Orthorhombic Cd2MnPN4 from first principles

Cd2MnPN4 was modelled from Zn2MnPN4 (I-42m) by replacing Zn by Cd.

How was it computed?
PBEsol: plane-wave DFT (our DFT code), gave the structure
MACE-MPA-0: machine-learned potential, relaxed for itself
r2SCAN: meta-GGA DFT (our DFT code), relaxed for itself

Computing times, on virtual CPUs of a shared AMD EPYC server
Method | k-points | One run
PBEsol (our DFT code) | 6×6×5 | 3.3 min on 1 CPU
r2SCAN (our DFT code) | 6×6×5 | 79 s on 2 CPUs
r2SCAN-L (VASP) | 6×6×5 | not given
HSE06 (our DFT code) | 6×6×5 | 2.5 min on 12 CPUs
HISS (our DFT code) | 6×6×5 | 3.5 min on 12 CPUs
MACE-MPA-0 | n/a | under 1 s on 1 CPU
PBEsol+DMFT (w2dynamics) | 10×10×10 | not given
One run is the wall time to compute the 16-atom cell from scratch, at fixed geometry with those k-points, plus any analysis of its bands, orbitals and charges, which differs between methods. DMFT's k-points and times are for primitive cells, which can have fewer atoms, and one run covers its bands and all the iterations of its loop.

To within 0.02 Å, the relaxed crystal has the higher symmetry I-42m. In a test of crystals so near a higher symmetry, about one in twenty had stopped over 1 meV per atom short of its minimum. The formation energy's elemental references include antiferromagnetic fcc Mn and orthorhombic P. Bulk Cd2MnPN4 was computed with one antiparallel order, which can lower its symmetry. At its relaxed geometry under PBEsol, the parallel order ends about 35 meV per magnetic atom higher, and no other order was tried.

Where are the atoms?
{"space_group": "Fmm2 (No. 42)", "abc_angstrom": [6.411, 6.411, 9.524], "angles": [90, 90, 90], "sites": [["N", "8d", 0.2788, 0, 0.091], ["N", "8c", 0, 0.2212, 0.409], ["P", "4a", 0, 0, 0.4999], ["Mn", "4a", 0, 0, 0.0002], ["Cd", "8b", 0.25, 0.25, 0.25]]}

Mn has 4 N at 1.99 Å; Cd has 4 N at 2.21 Å; P has 4 N at 1.66 Å.

What does the calculation predict?
Property | PBEsol | MACE-MPA-0 | r2SCAN
Formation energy (eV/atom) | −0.098 | −0.052 | −0.217
Volume per atom (Å³) | 12.23 | 12.87 | 12.48
Bulk modulus (GPa) | 165 | 153 | 159
Shear modulus (GPa) | 62 | 45 | 67
Debye temperature from elasticity (K) | 459 | 395 | 475

It has no band gap in PBEsol. Dynamical mean-field theory (PBEsol+DMFT in w2dynamics; U = 6.8 eV and J = 0.76 eV on Mn d; a static U of 6 eV on N p and 2 eV on P p) describes the paramagnet at 600 K. Such results depend on U and J, and a gap is typically 0.6 eV off. The paramagnet is an insulator, whose states are 45% Mn d just below the gap and 48% just above. It has a gap of about 0.6 eV and unscreened d moments of up to 3.9 μB.

What is known of its stability?
At 0 K, PBEsol finds no imaginary vibration at the zone centre.